Relaxed structures: TiTaNbC3

One point defect at a time was put into TiTaNbC3: C vacancy (next to 1 Nb, 4 Ta and 1 Ti); C vacancy (next to 1 Nb, 1 Ta and 4 Ti); Ti-on-Nb antisite. The perfect cell has 30 atoms. Its lattice was held, and the atoms relaxed.

TiTaNbC3 (I4mm), relaxed in r2SCAN (VASP):
{"group": "I4mm", "cell": {"a": 3.137, "c": 13.279}, "sites": [["C", "2a", 0, 0, 0.1689], ["C", "2a", 0, 0, 0.4985], ["C", "2a", 0, 0, 0.8326], ["Nb", "2a", 0, 0, 0.9957], ["Ta", "2a", 0, 0, 0.6703], ["Ti", "2a", 0, 0, 0.334]]}

A neutral C vacancy (next to 1 Nb, 4 Ta and 1 Ti) in TiTaNbC3 (I4mm), 30-atom cell, relaxed in r2SCAN (VASP):
{"group": "I4", "cell": {"a": 7.015, "c": 13.279}, "sites": [["C", "2a", 0, 0, 0.2341], ["C", "2a", 0, 0, 0.8965], ["C", "8c", 0.0993, 0.6981, 0.0688], ["C", "8c", 0.0994, 0.7018, 0.7321], ["C", "8c", 0.1004, 0.7008, 0.3989], ["Nb", "2a", 0, 0, 0.3916], ["Nb", "8c", 0.1039, 0.6965, 0.8962], ["Ta", "2a", 0, 0, 0.0697], ["Ta", "8c", 0.1082, 0.6884, 0.5693], ["Ti", "2a", 0, 0, 0.7402], ["Ti", "8c", 0.1032, 0.6974, 0.2344]]}

A neutral C vacancy (next to 1 Nb, 4 Ta and 1 Ti) in TiTaNbC3 (I4mm), 30-atom cell, relaxed in PBE (VASP):
{"group": "I4", "cell": {"a": 7.024, "c": 13.292}, "sites": [["C", "2a", 0, 0, 0.0965], ["C", "2a", 0, 0, 0.4342], ["C", "8c", 0.0993, 0.698, 0.2688], ["C", "8c", 0.0994, 0.7018, 0.9323], ["C", "8c", 0.1003, 0.7008, 0.5988], ["Nb", "2a", 0, 0, 0.5914], ["Nb", "8c", 0.1035, 0.6967, 0.0964], ["Ta", "2a", 0, 0, 0.2695], ["Ta", "8c", 0.1077, 0.6889, 0.7692], ["Ti", "2a", 0, 0, 0.9403], ["Ti", "8c", 0.1031, 0.6973, 0.4343]]}

A neutral C vacancy (next to 1 Nb, 1 Ta and 4 Ti) in TiTaNbC3 (I4mm), 30-atom cell, relaxed in r2SCAN (VASP):
{"group": "I4", "cell": {"a": 7.015, "c": 13.279}, "sites": [["C", "2a", 0, 0, 0.3009], ["C", "2a", 0, 0, 0.9664], ["C", "8c", 0.0989, 0.6991, 0.1326], ["C", "8c", 0.1001, 0.7011, 0.4699], ["C", "8c", 0.1004, 0.7005, 0.7977], ["Nb", "2a", 0, 0, 0.8067], ["Nb", "8c", 0.107, 0.6945, 0.2969], ["Ta", "2a", 0, 0, 0.4581], ["Ta", "8c", 0.1055, 0.6956, 0.9692], ["Ti", "2a", 0, 0, 0.1341], ["Ti", "8c", 0.1081, 0.6857, 0.6339]]}

A neutral C vacancy (next to 1 Nb, 1 Ta and 4 Ti) in TiTaNbC3 (I4mm), 30-atom cell, relaxed in PBE (VASP):
{"group": "I4", "cell": {"a": 7.024, "c": 13.292}, "sites": [["C", "2a", 0, 0, 0.3665], ["C", "2a", 0, 0, 0.7007], ["C", "8c", 0.0989, 0.699, 0.5328], ["C", "8c", 0.1, 0.7011, 0.8698], ["C", "8c", 0.1002, 0.7007, 0.1976], ["Nb", "2a", 0, 0, 0.2067], ["Nb", "8c", 0.106, 0.695, 0.697], ["Ta", "2a", 0, 0, 0.8585], ["Ta", "8c", 0.1048, 0.696, 0.3691], ["Ti", "2a", 0, 0, 0.5341], ["Ti", "8c", 0.1081, 0.6855, 0.0339]]}

A neutral Ti-on-Nb antisite in TiTaNbC3 (I4mm), 30-atom cell, relaxed in r2SCAN (VASP):
{"group": "I4", "cell": {"a": 7.015, "c": 13.279}, "sites": [["C", "2a", 0, 0, 0.1671], ["C", "2a", 0, 0, 0.4987], ["C", "2a", 0, 0, 0.8338], ["C", "8c", 0.0987, 0.7031, 0.9985], ["C", "8c", 0.0997, 0.7002, 0.6689], ["C", "8c", 0.0999, 0.7003, 0.3327], ["Nb", "8c", 0.1038, 0.699, 0.4962], ["Ta", "2a", 0, 0, 0.6687], ["Ta", "8c", 0.0998, 0.7008, 0.1696], ["Ti", "2a", 0, 0, 0.335], ["Ti", "2a", 0, 0, 0.9962], ["Ti", "8c", 0.0992, 0.701, 0.8342]]}

A neutral Ti-on-Nb antisite in TiTaNbC3 (I4mm), 30-atom cell, relaxed in PBE (VASP):
{"group": "I4", "cell": {"a": 7.024, "c": 13.292}, "sites": [["C", "2a", 0, 0, 0.167], ["C", "2a", 0, 0, 0.4985], ["C", "2a", 0, 0, 0.8341], ["C", "8c", 0.0988, 0.703, 0.9984], ["C", "8c", 0.0997, 0.7002, 0.6689], ["C", "8c", 0.0999, 0.7003, 0.3329], ["Nb", "8c", 0.103, 0.6991, 0.4964], ["Ta", "2a", 0, 0, 0.6688], ["Ta", "8c", 0.0997, 0.7008, 0.1693], ["Ti", "2a", 0, 0, 0.3348], ["Ti", "2a", 0, 0, 0.9963], ["Ti", "8c", 0.0993, 0.7009, 0.8342]]}
